Computed properties of CsRbZn2Br6 (P-6m2)

CsRbZn2Br6 was built from CsZnBr3 (Cmcm; itself made from CsCoCl3 by substitution) by replacing 50% of the Cs by Rb in an ordered pattern.

PBEsol: plane-wave DFT (VASP), gave the structure
HSE06@PBE: hybrid DFT (GPAW), at the PBEsol geometry
PET-OMat-S: machine-learned potential, relaxed for itself

Computing times, on virtual CPUs of a shared server
Method | k-points | One run
PBEsol (VASP) | 4×4×4 | not given
MS2 (GPAW) | 4×4×4 | 6.2 min on 4 CPUs
HSE06@PBE (GPAW) | 2×2×2 | 1.9 min on 2 CPUs
PET-OMat-S | n/a | under 1 s on 1 CPU
One run is the wall time to compute the 10-atom cell from scratch, at fixed geometry with those k-points, plus any analysis of its bands, orbitals and charges, which differs between methods.

The formation energy's elemental references include the Br2 molecule. In PBEsol, the conduction edge lies off the points of symmetry and was only roughly located, which at times puts the electron mass 10% or more off.

The crystal is hexagonal, P-6m2 (No. 187), with a = 7.422 Å, c = 6.322 Å. Its sites are Zn 2g (0, 0, 0.250); Br 3j (0.3226, 0.1613, 0), 3k (0.1608, 0.3216, 1/2); Rb 1f (2/3, 1/3, 1/2); Cs 1c (1/3, 2/3, 0). Zn has 6 Br at 2.60 to 2.61 Å.

Property | Method and value
Band gap (eV) | PBEsol gives 3.13, HSE06@PBE gives 4.44
Formation energy (eV/atom) | PBEsol gives −1.358, PET-OMat-S gives −1.359
Volume per atom (Å³) | PBEsol gives 30.16, PET-OMat-S gives 33.34
Bulk modulus (GPa) | PBEsol gives 16
Harmonic-mean electron mass (m_e) | PBEsol gives 0.723
Mean electronic permittivity | PBEsol gives 3.61

In PBEsol the gap is nearly direct; the valence edge is mainly Br p; the conduction edge is mainly Zn s and Br p. PBE in the program GPAW disagrees on the harmonic-mean electron mass, giving 0.334 m_e. Local-orbital RPBE in the program SIESTA disagrees on the harmonic-mean electron mass, giving 0.363 m_e.

At 0 K, PBEsol finds no imaginary vibration at the zone centre, though PET-OMat-S finds almost no stiffness against one strain.